Crystal record: Ca2Cu3InO7 (Pmmm)

Ca2Cu3InO7 was modelled from Ba2Cu3InO7 (Pmmm; itself made from YBa2Cu3O7 by substitution) by replacing Ba by Ca.

How was it computed?
Structure relaxed by PBE in a DFT program. Relaxed separately: the machine-learned potential MACE-MPA-0.

Computing times, on virtual CPUs of a shared Intel Xeon (Granite Rapids) server
Method | k-points | One run
PBE | 8×8×3 | 42 s on 1 CPU
r2SCAN | 8×8×3 | 62 s on 1 CPU
MACE-MPA-0 | n/a | under 1 s on 1 CPU
One run is the wall time to compute the 13-atom cell from scratch, at fixed geometry with those k-points, plus any analysis of its bands, orbitals and charges, which differs between methods.

A machine-learned potential finds that this structure, once disturbed, distorts and gains at least 31 meV per atom. The density of states is a broadened average over interpolated bands, and can be 20% or more from the value at the Fermi level itself.

What does the calculation predict?
Formation energy (eV/atom): PBE gives −1.364, MACE-MPA-0 gives −1.532
Volume per atom (Å³): PBE gives 12.17, MACE-MPA-0 gives 12.24
Density of states within 0.4 eV of E_F (states/eV per atom): PBE gives 0.23

It has no band gap in PBE, and the states at the Fermi level are mainly Cu d and O p.

What is known of its stability?
At 0 K, MACE-MPA-0 finds it unstable, with imaginary vibration at the zone centre (down to 127i cm⁻¹).

Where are the atoms?
The crystal is orthorhombic (Pmmm). Its primitive cell in extended XYZ format, in Å:
13
Lattice="0 3.5282 0 0 0 3.8741 11.5721 0 0" pbc="T T T"
O 0 0 1.937
O 7.062 1.764 0
O 4.51 1.764 0
O 7.305 0 1.937
O 4.267 0 1.937
O 9.697 0 0
O 1.875 0 0
Cu 7.596 0 0
Cu 3.976 0 0
Cu 0 0 0
In 5.786 1.764 1.937
Ca 9.642 1.764 1.937
Ca 1.93 1.764 1.937